Relaxed structures: GaAl3O6

In GaAl3O6, a fraction x of the Ga atoms was replaced by Lu. Every composition used one cell of 20 atoms with 2 of these sites, and the atoms and the lattice relaxed.

LuAl3O6 (R-3), relaxed in PBE (VASP):
{"group": "R-3", "cell": {"a": 5.016, "c": 27.272}, "sites": [["Al", "6c", 0, 0, 0.1759], ["Al", "6c", 0, 0, 0.3267], ["Al", "6c", 0, 0, 0.4302], ["Lu", "6c", 0, 0, 0.0694], ["O", "18f", 0.0018, 0.3178, 0.1276], ["O", "18f", 0.0232, 0.6211, 0.041]]}
